Relaxed structures: RuGe

One point defect at a time was put into RuGe: Ru vacancy; Ge-on-Ru antisite; O interstitial. The perfect cell has 32 atoms. Its lattice was held, and the atoms relaxed.

A neutral O interstitial in RuGe (Pm-3m), 32-atom cell, relaxed in r2SCAN (VASP):
{"group": "Fmm2", "cell": {"a": 12.052, "b": 12.052, "c": 12.052}, "sites": [["Ge", "8d", 0.1222, 0, 0.2509], ["Ge", "8d", 0.1239, 0, 0.498], ["Ge", "8d", 0.1264, 0, 0.0026], ["Ge", "8d", 0.1367, 0, 0.7397], ["Ge", "16e", 0.1253, 0.2465, 0.2501], ["Ge", "16e", 0.1262, 0.2447, 0.5019], ["O", "4a", 0, 0, 0.8224], ["Ru", "8c", 0, 0.1183, 0.3745], ["Ru", "8c", 0, 0.1244, 0.1247], ["Ru", "8c", 0, 0.1288, 0.6239], ["Ru", "8c", 0, 0.1537, 0.8834], ["Ru", "16e", 0.2453, 0.1256, 0.8735], ["Ru", "16e", 0.2493, 0.1269, 0.1231]]}

A neutral O interstitial in RuGe (Pm-3m), 32-atom cell, relaxed in PBEsol (Quantum ESPRESSO):
{"group": "Fmm2", "cell": {"a": 11.999, "b": 11.999, "c": 11.999}, "sites": [["Ge", "8d", 0.1225, 0, 0.2506], ["Ge", "8d", 0.1243, 0, 0.4978], ["Ge", "8d", 0.1258, 0, 0.0019], ["Ge", "8d", 0.1364, 0, 0.7394], ["Ge", "16e", 0.1253, 0.2468, 0.25], ["Ge", "16e", 0.1265, 0.2445, 0.5019], ["O", "4a", 0, 0, 0.8252], ["Ru", "8c", 0, 0.1186, 0.3743], ["Ru", "8c", 0, 0.1247, 0.1247], ["Ru", "8c", 0, 0.1282, 0.6243], ["Ru", "8c", 0, 0.1534, 0.8839], ["Ru", "16e", 0.2455, 0.1256, 0.8735], ["Ru", "16e", 0.2491, 0.1268, 0.123]]}
